Relaxed structures: Cd5S3Se2

Films of Cd5S3Se2 with (010) faces were cut to different thicknesses. Each has the bulk's composition, and bare surfaces. Indices refer to the conventional cell of the ordered crystal (Cm). On the cubic axes of the simpler crystal in which S and Se aren't told apart, (010) is of the type {110}. The in-plane lattice was held at the bulk's, and all atoms relaxed.

The (010) surface of Cd5S3Se2 (Cm), 4.3 Å film, relaxed in PBE:
20
Lattice="12.7906 0 0 -2.8311 10.0581 0 0 0 15.1329" pbc="T T F"
Se 8.71 1.431 6.179
Se -1.181 9.485 6.165
S 3.075 3.468 6.437
S 10.166 5.466 6.387
S 4.465 7.441 6.431
Cd 3.374 1.101 7.193
Cd 10.455 3.111 7.173
Cd -0.914 7.099 7.211
Cd 6.19 9.089 7.178
Cd 4.748 5.114 7.303
Cd 12.559 0.085 7.83
Cd 6.897 2.07 7.922
Cd 8.354 6.13 7.94
Cd 1.211 4.06 7.955
Cd 2.645 8.14 7.96
S 5.187 0.436 8.746
S -0.514 2.412 8.701
S 8.055 8.497 8.696
Se 6.629 4.456 8.968
Se 0.899 6.46 8.954

The (010) surface of Cd5S3Se2 (Cm), 6.4 Å film, relaxed in PBE:
30
Lattice="12.7906 0 0 -2.8311 10.0581 0 0 0 17.2657" pbc="T T F"
Se 8.567 1.468 6.28
Se -1.431 9.604 6.275
S 2.875 3.487 6.42
S 9.993 5.507 6.417
S 4.323 7.549 6.422
Cd 3.389 1.1 6.911
Cd 10.479 3.118 6.907
Cd 4.675 5.134 6.878
Cd -0.961 7.119 6.86
Cd 6.245 9.053 6.909
S 5.14 0.452 8.633
Cd 7.32 1.881 8.633
S -0.562 2.465 8.633
Cd 1.617 3.877 8.633
Se 6.55 4.469 8.633
Cd 8.775 5.987 8.633
Se 0.892 6.477 8.633
Cd 3.096 8.034 8.633
S 8.016 8.476 8.633
Cd -2.671 10.021 8.633
Cd 3.389 1.1 10.355
Cd 10.479 3.118 10.359
Cd 4.675 5.134 10.387
Cd -0.961 7.119 10.406
Cd 6.245 9.053 10.357
S 2.875 3.487 10.845
S 9.993 5.507 10.849
S 4.323 7.549 10.844
Se 8.567 1.468 10.985
Se -1.431 9.604 10.99

The (010) surface of Cd5S3Se2 (Cm), 8.5 Å film, relaxed in PBE:
40
Lattice="12.7906 0 0 -2.8311 10.0581 0 0 0 19.3986" pbc="T T F"
Se 8.607 1.465 6.202
Se -1.419 9.582 6.207
S 2.899 3.478 6.397
S 10.011 5.507 6.412
S 4.318 7.551 6.397
Cd 3.322 1.097 7.029
Cd 10.432 3.132 7.042
Cd 4.634 5.159 6.998
Cd -0.987 7.138 6.993
Cd 6.183 9.081 7.033
Cd 7.184 1.936 8.382
Cd -2.799 10.048 8.425
Cd 1.541 3.905 8.483
Cd 8.692 6.036 8.498
Cd 2.998 8.061 8.493
S 5.088 0.467 8.701
S -0.599 2.482 8.719
Se 6.498 4.505 8.728
Se 0.842 6.482 8.748
S 7.944 8.497 8.722
Se 8.653 1.453 10.65
S 2.964 3.467 10.676
S 10.067 5.496 10.698
S 4.381 7.511 10.679
Se -1.313 9.534 10.671
Cd 3.712 1.007 10.901
Cd 10.809 3.032 10.905
Cd 6.521 8.934 10.915
Cd 5.012 5.019 10.973
Cd -0.627 6.965 11.017
Cd 12.445 0.129 12.401
Cd 6.824 2.109 12.405
Cd 1.203 4.052 12.366
Cd 8.302 6.126 12.37
Cd 2.621 8.162 12.356
S 5.031 0.478 12.987
S -0.662 2.522 13.001
S 7.878 8.507 13.002
Se 6.392 4.553 13.191
Se 0.796 6.494 13.197
